Relaxed structures: InAl3P4

Shear strain was applied to InAl3P4 between [0001] and [1-100]. The strain is the decrease of the right angle between them, in hundredths of a radian. Only the atoms relaxed in the strained cells.

InAl3P4 (P3m1), +2.25% shear strain between [0001] and [1-100], relaxed in r2SCAN:
{"group": "Cm", "cell": {"a": 6.82, "b": 3.937, "c": 12.976, "beta": 91.29}, "sites": [["Al", "2a", 0.0006, 0, 0.2502], ["Al", "2a", 0.3324, 0, 0.0073], ["Al", "2a", 0.3348, 0, 0.4924], ["In", "2a", 0.0025, 0, 0.752], ["P", "2a", 0.3324, 0, 0.1909], ["P", "2a", 0.3332, 0, 0.6745], ["P", "2a", 0.4976, 0.5, 0.9488], ["P", "2a", 0.4998, 0.5, 0.4337]]}

InAl3P4 (P3m1), +2.25% shear strain between [0001] and [1-100], relaxed in PBEsol:
{"group": "Cm", "cell": {"a": 6.807, "b": 3.93, "c": 12.928, "beta": 91.29}, "sites": [["Al", "2a", 0.0008, 0, 0.25], ["Al", "2a", 0.3327, 0, 0.007], ["Al", "2a", 0.3348, 0, 0.4923], ["In", "2a", 0.0023, 0, 0.7522], ["P", "2a", 0.3324, 0, 0.191], ["P", "2a", 0.3329, 0, 0.675], ["P", "2a", 0.4977, 0.5, 0.9487], ["P", "2a", 0.4997, 0.5, 0.4339]]}

InAl3P4 (P3m1), +4.5% shear strain between [0001] and [1-100], relaxed in r2SCAN:
{"group": "Cm", "cell": {"a": 6.821, "b": 3.937, "c": 12.978, "beta": 92.58}, "sites": [["Al", "2a", 0.0013, 0, 0.2502], ["Al", "2a", 0.3314, 0, 0.0073], ["Al", "2a", 0.3362, 0, 0.4925], ["In", "2a", 0.0051, 0, 0.7521], ["P", "2a", 0.3316, 0, 0.1909], ["P", "2a", 0.3333, 0, 0.6745], ["P", "2a", 0.4949, 0.5, 0.9488], ["P", "2a", 0.4995, 0.5, 0.4337]]}

InAl3P4 (P3m1), +4.5% shear strain between [0001] and [1-100], relaxed in PBEsol:
{"group": "Cm", "cell": {"a": 6.808, "b": 3.93, "c": 12.931, "beta": 92.58}, "sites": [["Al", "2a", 0.0017, 0, 0.25], ["Al", "2a", 0.3318, 0, 0.007], ["Al", "2a", 0.3361, 0, 0.4924], ["In", "2a", 0.0048, 0, 0.7522], ["P", "2a", 0.3318, 0, 0.1909], ["P", "2a", 0.3328, 0, 0.6749], ["P", "2a", 0.4951, 0.5, 0.9486], ["P", "2a", 0.4993, 0.5, 0.4339]]}

InAl3P4 (P3m1), +6.75% shear strain between [0001] and [1-100], relaxed in r2SCAN:
{"group": "Cm", "cell": {"a": 6.823, "b": 3.937, "c": 12.982, "beta": 93.87}, "sites": [["Al", "2a", 0.0022, 0, 0.2503], ["Al", "2a", 0.3301, 0, 0.0073], ["Al", "2a", 0.3375, 0, 0.4925], ["In", "2a", 0.008, 0, 0.7523], ["P", "2a", 0.331, 0, 0.1909], ["P", "2a", 0.3337, 0, 0.6745], ["P", "2a", 0.4919, 0.5, 0.9486], ["P", "2a", 0.499, 0.5, 0.4337]]}

InAl3P4 (P3m1), +6.75% shear strain between [0001] and [1-100], relaxed in PBEsol:
{"group": "Cm", "cell": {"a": 6.81, "b": 3.93, "c": 12.935, "beta": 93.87}, "sites": [["Al", "2a", 0.0028, 0, 0.2501], ["Al", "2a", 0.3307, 0, 0.0069], ["Al", "2a", 0.3373, 0, 0.4925], ["In", "2a", 0.0075, 0, 0.7524], ["P", "2a", 0.3313, 0, 0.1909], ["P", "2a", 0.333, 0, 0.6749], ["P", "2a", 0.4922, 0.5, 0.9484], ["P", "2a", 0.4986, 0.5, 0.4339]]}
